Computed properties of Fe5CoB6 (Amm2)

The starting structure is that of FeB (Cmcm), with 1/6 of the Fe replaced by Co in one ordered arrangement.

We optimised the atoms and lattice with plane-wave PBE in VASP, keeping the symmetry. For comparison we relaxed it with the machine-learned potential PET-OMat-S.

Computing times, on virtual CPUs of a shared server
Method | k-points | One run
PBE (VASP) | 4×11×11 | 4.7 min on 16 CPUs
PET-OMat-S | n/a | under 1 s on 1 CPU
One run is the wall time to compute the 12-atom cell from scratch, at fixed geometry with those k-points, plus any analysis of its bands, orbitals and charges, which differs between methods.

The density of states is a broadened average over interpolated bands, and can be 20% or more from the value at the Fermi level itself. The spins were started parallel, and another order may lie lower. The k-mesh alone can make changes of about 3% in the density of states, so its trend here is hardly resolved.

Property | Method and value
Formation energy (eV/atom) | PBE gives −0.368, PET-OMat-S gives −0.369
Spin moment per atom (μB) | PBE gives 0.51
Volume per atom (Å³) | PBE gives 7.96, PET-OMat-S gives 7.94
Bulk modulus (GPa) | PET-OMat-S gives 256
Density of states within 0.4 eV of E_F (states/eV per atom) | PBE gives 0.74

It has no band gap in PBE, and the states at the Fermi level are mainly Fe d.

At 0 K, PET-OMat-S finds no imaginary vibration in a supercell of 48 atoms.

The crystal is orthorhombic (Amm2). Its primitive cell in extended XYZ format, in Å:
12
Lattice="0 0 8.9047 -1.4431 -3.7169 0 1.4431 -3.7169 0" pbc="T T T"
B 0 -3.181 5.929
B 0 -4.236 7.407
B 0 -3.181 2.976
B 0 -4.249 4.452
B 0 -3.204 0
B 0 -4.236 1.498
Fe 0 -1.05 5.949
Fe 0 -6.376 7.46
Fe 0 -1.05 2.956
Fe 0 -1.054 0
Fe 0 -6.376 1.445
Co 0 -6.409 4.452